Relaxed structures: Cu2C3S3

In Cu2C3S3, one S atom in 12 (site 1 of 3) was replaced by Be, Mg or Pb. All runs used one cell of 32 atoms, in which the atoms and the lattice relaxed.

Be substituting for S (site 1 of 3) in Cu2C3S3 (P-1), 1 in 12, relaxed in r2SCAN:
32
Lattice="7.5991 0.4352 -0.2248 -1.2104 -8.502 0.0416 2.8976 -3.5354 -7.4287" pbc="T T T"
Cu 5.411 -11.798 -7.45
C 8.331 -8.635 -6.934
C 7.28 -6.422 -6.916
C 4.448 -8.847 -6.736
C 3.781 -6.504 -6.733
Be 4.466 -4.986 -6.554
C 7.691 -7.586 -6.245
C 3.959 -7.713 -6.083
S 6.569 -5.04 -6.054
S 1.241 -10.546 -5.874
S 4.891 -10.274 -5.83
S 7.49 -7.729 -4.5
S 3.69 -7.761 -4.334
Cu 3.838 -10.017 -3.79
Cu 7.236 -4.829 -3.812
Cu 1.514 -1.832 -3.748
Cu 5.54 -6.883 -3.586
Cu 3.502 -5.292 -3.482
Cu 1.635 -7.113 -3.435
S 5.237 -3.737 -3.319
S 1.54 -4.066 -3.193
S 6.564 -6.124 -1.776
S 4.208 -1.274 -1.716
C 5.163 -3.816 -1.557
S 2.615 -6.55 -1.487
S 0.657 -1.426 -1.51
C 1.436 -4.084 -1.417
C 5.635 -4.948 -0.886
C 4.591 -2.749 -0.865
C 1.784 -5.231 -0.694
C 0.995 -2.958 -0.704
Cu -0.766 -8.239 -0.076

Be substituting for S (site 1 of 3) in Cu2C3S3 (P-1), 1 in 12, relaxed in PBEsol:
32
Lattice="7.5347 0.3448 -0.0978 -1.1062 -8.3798 0.0107 2.7926 -3.5319 -7.3654" pbc="T T T"
Cu 6.274 -3.396 -7.363
C 8.255 -8.646 -6.79
C 7.175 -6.443 -6.76
C 4.375 -8.786 -6.659
C 3.758 -6.425 -6.675
Be 4.424 -4.908 -6.338
C 7.621 -7.597 -6.097
C 3.916 -7.633 -6.012
S 1.274 -10.443 -5.86
S 6.517 -5.065 -5.866
S 4.821 -10.198 -5.745
S 7.456 -7.739 -4.356
S 3.665 -7.673 -4.265
Cu 3.795 -9.928 -3.724
Cu 7.206 -4.864 -3.661
Cu 1.536 -1.821 -3.702
Cu 5.531 -6.86 -3.514
Cu 3.514 -5.282 -3.488
Cu 1.628 -6.998 -3.415
S 1.572 -4.048 -3.185
S 5.214 -3.753 -3.234
S 6.569 -6.126 -1.702
S 4.078 -1.34 -1.637
S 2.6 -6.535 -1.456
C 5.123 -3.845 -1.477
S 0.637 -1.415 -1.544
C 1.463 -4.048 -1.414
C 5.628 -4.966 -0.809
C 4.537 -2.785 -0.782
C 1.8 -5.195 -0.684
C 1.04 -2.904 -0.713
Cu -0.533 -8.093 -0.116

Mg substituting for S (site 1 of 3) in Cu2C3S3 (P-1), 1 in 12, relaxed in r2SCAN:
32
Lattice="7.7604 0.045 0.1637 -0.8177 -8.1896 0.0028 2.7652 -3.5492 -7.4149" pbc="T T T"
Cu 5.925 -11.65 -7.221
C 8.643 -8.816 -6.705
C 3.588 -6.527 -6.659
C 4.702 -8.726 -6.602
C 7.738 -6.548 -6.607
Mg 9.777 -5.066 -6.158
C 8.107 -7.749 -5.965
C 4.081 -7.631 -5.981
S 9.225 -10.283 -5.89
S 5.209 -10.131 -5.688
S 7.284 -5.085 -5.701
S 7.906 -7.897 -4.217
S 3.942 -7.668 -4.209
Cu 1.457 -1.846 -3.733
Cu 4.364 -9.851 -3.568
Cu 7.727 -4.97 -3.451
Cu 5.885 -7.042 -3.42
Cu 1.882 -7.057 -3.332
Cu 3.832 -5.334 -3.287
S 1.919 -3.961 -3.071
S 5.606 -3.853 -3.081
S 6.927 -6.235 -1.629
S 0.498 -1.544 -1.551
S 2.903 -6.471 -1.373
S 4.44 -1.454 -1.419
C 1.708 -3.994 -1.297
C 5.537 -3.95 -1.322
C 6.028 -5.089 -0.674
C 2.113 -5.124 -0.575
C 1.074 -2.936 -0.626
C 5.006 -2.888 -0.594
Cu -0.523 -7.913 -0.365

Mg substituting for S (site 1 of 3) in Cu2C3S3 (P-1), 1 in 12, relaxed in PBEsol:
32
Lattice="7.6488 -0.0281 0.2567 -0.7285 -8.1039 -0.0327 2.6687 -3.5646 -7.3538" pbc="T T T"
Cu 5.877 -11.62 -7.146
C 8.522 -8.835 -6.584
C 3.5 -6.525 -6.609
C 4.633 -8.715 -6.545
C 7.588 -6.573 -6.497
C 7.987 -7.763 -5.851
C 4.015 -7.618 -5.925
S 9.104 -10.291 -5.767
Mg 9.606 -5.183 -5.745
S 5.179 -10.096 -5.629
S 7.015 -5.161 -5.593
S 3.904 -7.646 -4.159
S 7.801 -7.902 -4.108
Cu 1.408 -1.846 -3.712
Cu 4.394 -9.791 -3.52
Cu 5.828 -6.976 -3.383
Cu 7.694 -5.018 -3.418
Cu 1.875 -6.962 -3.342
Cu 3.829 -5.313 -3.252
S 1.947 -3.935 -3.068
S 5.591 -3.861 -3.018
S 6.871 -6.263 -1.564
S 2.912 -6.451 -1.374
S 4.373 -1.482 -1.366
C 1.701 -3.984 -1.303
C 5.511 -3.958 -1.265
S 8.113 -1.59 -1.325
C 2.121 -5.109 -0.582
C 5.995 -5.1 -0.616
C 1.055 -2.923 -0.641
C 4.964 -2.897 -0.544
Cu 7.079 -7.917 -0.144

Pb substituting for S (site 1 of 3) in Cu2C3S3 (P-1), 1 in 12, relaxed in r2SCAN:
32
Lattice="7.7664 -0.0376 0.3806 -0.738 -8.2645 -0.1433 2.5944 -3.7492 -7.4699" pbc="T T T"
Cu 5.869 -11.984 -7.357
C 4.512 -9.096 -6.761
C 3.606 -6.833 -6.782
C 8.427 -9.077 -6.643
C 7.553 -6.79 -6.546
C 4.003 -7.972 -6.106
S 8.846 -10.593 -5.857
C 7.944 -7.98 -5.907
S 5.138 -10.442 -5.84
Pb 3.828 -4.805 -5.778
S 6.935 -5.402 -5.656
S 3.901 -7.978 -4.326
S 7.801 -8.104 -4.15
Cu 4.44 -10.07 -3.65
Cu 1.845 -7.266 -3.509
Cu 5.748 -7.127 -3.453
Cu 7.617 -5.264 -3.457
Cu 9.027 -1.982 -3.408
S 1.726 -4.114 -3.166
Cu 3.808 -5.307 -3.145
S 5.642 -3.925 -2.939
S 0.544 -1.607 -1.572
S 2.775 -6.642 -1.521
S 6.714 -6.457 -1.523
C 1.567 -4.164 -1.401
S 4.536 -1.499 -1.318
C 5.557 -4.017 -1.192
C 1.995 -5.301 -0.69
C 1.073 -3.053 -0.702
C 5.965 -5.197 -0.562
C 5.046 -2.938 -0.471
Cu 7.005 -8.134 -0.094

Pb substituting for S (site 1 of 3) in Cu2C3S3 (P-1), 1 in 12, relaxed in PBEsol (doubtful: this method may have relaxed the cell to another structure than the given one):
32
Lattice="7.6734 -0.2295 0.2709 -0.5263 -8.0532 -0.0554 2.7579 -3.6564 -7.389" pbc="T T T"
Cu 6.363 -11.694 -7.048
C 3.791 -6.665 -6.721
C 8.553 -9.105 -6.646
C 4.716 -8.919 -6.624
C 7.761 -6.792 -6.449
S 8.679 -10.725 -5.969
C 4.134 -7.797 -6.01
C 8.073 -8.032 -5.869
Pb 3.81 -4.54 -5.832
S 5.287 -10.248 -5.659
S 6.97 -5.512 -5.525
S 4.002 -7.763 -4.233
S 7.83 -8.235 -4.138
Cu 5.994 -6.884 -3.682
Cu 4.751 -9.766 -3.479
Cu 8.952 -2.28 -3.549
Cu 7.716 -5.045 -3.445
Cu 1.947 -7.299 -3.302
Cu 3.957 -5.425 -3.21
S 2.034 -4.062 -3.115
S 5.754 -3.86 -2.941
S 6.823 -6.449 -1.607
S 0.964 -1.47 -1.58
S 2.967 -6.576 -1.4
C 1.784 -4.092 -1.364
C 5.711 -4.001 -1.196
S 5.037 -1.36 -1.164
C 1.237 -2.98 -0.708
C 2.153 -5.228 -0.625
C 6.037 -5.237 -0.623
Cu 6.598 -8.334 -0.421
C 5.244 -2.934 -0.425
